Relaxed structures: Ti2Ga2SnGe

In Ti2Ga2SnGe, one Sn atom in 4 was replaced by As or Cd. All runs used one cell of 24 atoms, in which the atoms and the lattice relaxed.

Ti2Ga2SnGe (P4mm), relaxed in PBEsol (GPAW):
{"group": "P4mm", "cell": {"a": 4.044, "c": 6.475}, "sites": [["Ga", "1a", 0, 0, 0.3007], ["Ga", "1b", 0.5, 0.5, 0.7071], ["Ge", "1a", 0, 0, 0.7041], ["Sn", "1b", 0.5, 0.5, 0.3051], ["Ti", "2c", 0, 0.5, 0.9915]]}

As substituting for Sn in Ti2Ga2SnGe (P4mm), 1 in 4, relaxed in PBEsol (GPAW):
{"group": "I4mm", "cell": {"a": 8.066, "c": 12.831}, "sites": [["As", "2a", 0, 0, 0.6091], ["Ga", "2a", 0, 0, 0.4052], ["Ga", "2a", 0, 0, 0.8974], ["Ga", "4b", 0, 0.5, 0.3951], ["Ga", "8c", 0.2492, 0.2492, 0.0973], ["Ge", "8c", 0.2496, 0.2496, 0.8974], ["Sn", "2a", 0, 0, 0.0983], ["Sn", "4b", 0, 0.5, 0.0971], ["Ti", "8d", 0, 0.2467, 0.752], ["Ti", "8d", 0, 0.2485, 0.2547]]}

Cd substituting for Sn in Ti2Ga2SnGe (P4mm), 1 in 4, relaxed in PBEsol (GPAW):
{"group": "I4mm", "cell": {"a": 8.03, "c": 13.036}, "sites": [["Cd", "2a", 0, 0, 0.5955], ["Ga", "2a", 0, 0, 0.397], ["Ga", "2a", 0, 0, 0.8957], ["Ga", "4b", 0, 0.5, 0.3966], ["Ga", "8c", 0.2451, 0.2451, 0.5995], ["Ge", "8c", 0.2489, 0.2489, 0.3994], ["Sn", "2a", 0, 0, 0.0952], ["Sn", "4b", 0, 0.5, 0.0964], ["Ti", "8d", 0, 0.2495, 0.2535], ["Ti", "8d", 0, 0.2506, 0.7552]]}
